Relaxed structures: In2Ga3AlP6

A uniaxial stress strained In2Ga3AlP6 along [010]. Positive strain is tensile. Indices refer to the conventional cell of the ordered crystal (Cm). The atoms and the rest of the lattice relaxed, so that the only stress is the imposed one.

In2Ga3AlP6 (Cm), relaxed in PBEsol (Quantum ESPRESSO):
{"group": "Cm", "cell": {"a": 14.671, "b": 3.934, "c": 9.425, "beta": 105.8}, "sites": [["Al", "2a", 0.2182, 0.5, 0.9427], ["Ga", "2a", 0.0591, 0, 0.6078], ["Ga", "2a", 0.1152, 0, 0.2247], ["Ga", "2a", 0.2743, 0.5, 0.5578], ["In", "2a", 0.3888, 0, 0.2808], ["In", "2a", 0.4458, 0, 0.8846], ["P", "2a", 0.0233, 0.5, 0.1602], ["P", "2a", 0.075, 0.5, 0.7535], ["P", "2a", 0.1811, 0, 0.4835], ["P", "2a", 0.2293, 0, 0.0883], ["P", "2a", 0.3366, 0.5, 0.8156], ["P", "2a", 0.4032, 0.5, 0.4504]]}

In2Ga3AlP6 (Cm), -3% uniaxial strain along [010], relaxed in PBEsol (Quantum ESPRESSO):
{"group": "Cm", "cell": {"a": 14.753, "b": 3.816, "c": 9.495, "beta": 105.53}, "sites": [["Al", "2a", 0.219, 0.5, 0.9427], ["Ga", "2a", 0.0594, 0, 0.6076], ["Ga", "2a", 0.1152, 0, 0.2243], ["Ga", "2a", 0.2744, 0.5, 0.557], ["In", "2a", 0.3893, 0, 0.2804], ["In", "2a", 0.4464, 0, 0.8838], ["P", "2a", 0.0213, 0.5, 0.1571], ["P", "2a", 0.0764, 0.5, 0.7569], ["P", "2a", 0.1792, 0, 0.4809], ["P", "2a", 0.2306, 0, 0.0923], ["P", "2a", 0.3344, 0.5, 0.8125], ["P", "2a", 0.4043, 0.5, 0.4544]]}

In2Ga3AlP6 (Cm), -1.5% uniaxial strain along [010], relaxed in PBEsol (Quantum ESPRESSO):
{"group": "Cm", "cell": {"a": 14.712, "b": 3.875, "c": 9.46, "beta": 105.66}, "sites": [["Al", "2a", 0.2186, 0.5, 0.9428], ["Ga", "2a", 0.0593, 0, 0.6078], ["Ga", "2a", 0.1151, 0, 0.2244], ["Ga", "2a", 0.2743, 0.5, 0.5574], ["In", "2a", 0.3891, 0, 0.2807], ["In", "2a", 0.4461, 0, 0.8841], ["P", "2a", 0.0222, 0.5, 0.1586], ["P", "2a", 0.0758, 0.5, 0.7553], ["P", "2a", 0.1801, 0, 0.4821], ["P", "2a", 0.23, 0, 0.0904], ["P", "2a", 0.3355, 0.5, 0.814], ["P", "2a", 0.4038, 0.5, 0.4525]]}

In2Ga3AlP6 (Cm), +1.5% uniaxial strain along [010], relaxed in PBEsol (Quantum ESPRESSO):
{"group": "Cm", "cell": {"a": 14.63, "b": 3.993, "c": 9.389, "beta": 105.94}, "sites": [["Al", "2a", 0.2178, 0.5, 0.9424], ["Ga", "2a", 0.0588, 0, 0.6078], ["Ga", "2a", 0.1152, 0, 0.225], ["Ga", "2a", 0.2744, 0.5, 0.5583], ["In", "2a", 0.3885, 0, 0.2808], ["In", "2a", 0.4456, 0, 0.8852], ["P", "2a", 0.0244, 0.5, 0.1619], ["P", "2a", 0.0742, 0.5, 0.7518], ["P", "2a", 0.1821, 0, 0.485], ["P", "2a", 0.2286, 0, 0.0862], ["P", "2a", 0.3377, 0.5, 0.8173], ["P", "2a", 0.4026, 0.5, 0.4483]]}

In2Ga3AlP6 (Cm), +3% uniaxial strain along [010], relaxed in PBEsol (Quantum ESPRESSO):
{"group": "Cm", "cell": {"a": 14.587, "b": 4.052, "c": 9.352, "beta": 106.08}, "sites": [["Al", "2a", 0.2173, 0.5, 0.9422], ["Ga", "2a", 0.0585, 0, 0.6076], ["Ga", "2a", 0.1154, 0, 0.2254], ["Ga", "2a", 0.2745, 0.5, 0.5589], ["In", "2a", 0.3883, 0, 0.2809], ["In", "2a", 0.4454, 0, 0.8858], ["P", "2a", 0.0255, 0.5, 0.1636], ["P", "2a", 0.0734, 0.5, 0.7499], ["P", "2a", 0.1831, 0, 0.4865], ["P", "2a", 0.2278, 0, 0.084], ["P", "2a", 0.3389, 0.5, 0.8191], ["P", "2a", 0.4019, 0.5, 0.4462]]}

In2Ga3AlP6 (Cm), +3% uniaxial strain along [010], other dimensions held, relaxed in PBEsol (Quantum ESPRESSO):
{"group": "Cm", "cell": {"a": 14.671, "b": 4.052, "c": 9.425, "beta": 105.8}, "sites": [["Al", "2a", 0.2174, 0.5, 0.9421], ["Ga", "2a", 0.0586, 0, 0.608], ["Ga", "2a", 0.1153, 0, 0.2252], ["Ga", "2a", 0.2745, 0.5, 0.5586], ["In", "2a", 0.3884, 0, 0.2812], ["In", "2a", 0.4451, 0, 0.8858], ["P", "2a", 0.025, 0.5, 0.1625], ["P", "2a", 0.0738, 0.5, 0.7511], ["P", "2a", 0.1826, 0, 0.4856], ["P", "2a", 0.2285, 0, 0.0851], ["P", "2a", 0.3383, 0.5, 0.8178], ["P", "2a", 0.4025, 0.5, 0.4471]]}
